Crystal record: HfGeSi2O8 (R3m)

HfGeSi2O8 was derived from SnGeSi2O8 (R3m; itself made from SiO2 by substitution) by replacing Sn by Hf.

How was it computed?
PBE: plane-wave DFT (VASP), gave the structure
HSE06@PBE: hybrid DFT (GPAW), at the PBE geometry
MACE-MPA-0: machine-learned potential, relaxed for itself

Computing times, on virtual CPUs of a shared server
Method | k-points | One run
PBE (VASP) | 5×5×5 | not given
HSE06@PBE (GPAW) | 3×3×3 | 8 min on 4 CPUs
MACE-MPA-0 | n/a | under 1 s on 1 CPU
One run is the wall time to compute the 12-atom cell from scratch, at fixed geometry with those k-points, plus any analysis of its bands, orbitals and charges, which differs between methods.

A machine-learned potential finds that this structure, once disturbed, distorts and gains at least 26 meV per atom.

Where are the atoms?
The crystal is trigonal (R3m). Its primitive cell in fractional coordinates:
a, b, c = 5.602, 5.602, 9.898 Å; α, β, γ = 106.44°, 106.44°, 60°
O 0.6782 0.6782 0.0346
O 0.9548 0.4193 0.329
O 0.9548 0.9548 0.329
O 0.4193 0.9548 0.329
O 0.1883 0.1883 0.5648
O 0.4412 0.9232 0.8056
O 0.4412 0.4412 0.8056
O 0.9232 0.4412 0.8056
Si 0.1307 0.1307 0.3922
Si 0.6202 0.6202 0.8607
Ge 0.25 0.25 0.7499
Hf 0.748 0.748 0.2439

What does the calculation predict?
Property | Method and value
Band gap (eV) | PBE gives 3.83, HSE06@PBE gives 5.68
Formation energy (eV/atom) | PBE gives −2.595, MACE-MPA-0 gives −2.732
Volume per atom (Å³) | PBE gives 21.18, MACE-MPA-0 gives 21.19
Harmonic-mean electron mass (m_e) | PBE gives 0.624
Harmonic-mean hole mass (m_e) | PBE gives 1.79

In PBE the gap is direct; the valence edge is mainly O p; the conduction edge is mainly Ge s and O s.

What is known of its stability?
At 0 K, MACE-MPA-0 finds it unstable, with imaginary vibration at the zone centre (down to 146i cm⁻¹).